Monoclinic Ru3Ir2Co from first principles

The starting structure is that of Ir (Fm-3m), with 1/2 of the Ir replaced by Ru and 1/6 of the Ir replaced by Co in one ordered arrangement.

The geometry is from PBEsol (VASP, 450 eV cutoff) under symmetry constraints. Values from the machine-learned potential PET-OMat-S follow a separate relaxation.

Computing times, on virtual CPUs of a shared server
Method | k-points | One run
PBEsol (VASP) | 15×15×6 | 4.2 min on 16 CPUs
PET-OMat-S | n/a | under 1 s on 1 CPU
One run is the wall time to compute the 6-atom cell from scratch, at fixed geometry with those k-points, plus any analysis of its bands, orbitals and charges, which differs between methods.

The density of states is a broadened average over interpolated bands, and can be 20% or more from the value at the Fermi level itself. The spins were started parallel, and another order may lie lower.

The crystal is monoclinic, C2/m (No. 12), with a = 8.796 Å, b = 2.659 Å, c = 7.430 Å, β = 115.4°. Its sites are Co 2a (0, 0, 0); Ru 4i (0.334, 0, 0.162), 2c (0, 0, 1/2); Ir 4i (0.663, 0, 0.325).

Formation energy (eV/atom): PBEsol gives 0.051, PET-OMat-S gives 0.061
Spin moment per atom (μB): PBEsol gives 0.08
Volume per atom (Å³): PBEsol gives 13.09, PET-OMat-S gives 13.55
Bulk modulus (GPa): PET-OMat-S gives 275
Density of states at E_F (states/eV per atom): PBEsol gives 1.04

It has no band gap in PBEsol, and the states at the Fermi level are mainly Ru d, Co d and Ir d.

At 0 K, PET-OMat-S finds no imaginary vibration in a supercell of 48 atoms. In PBEsol it is unstable against its elements.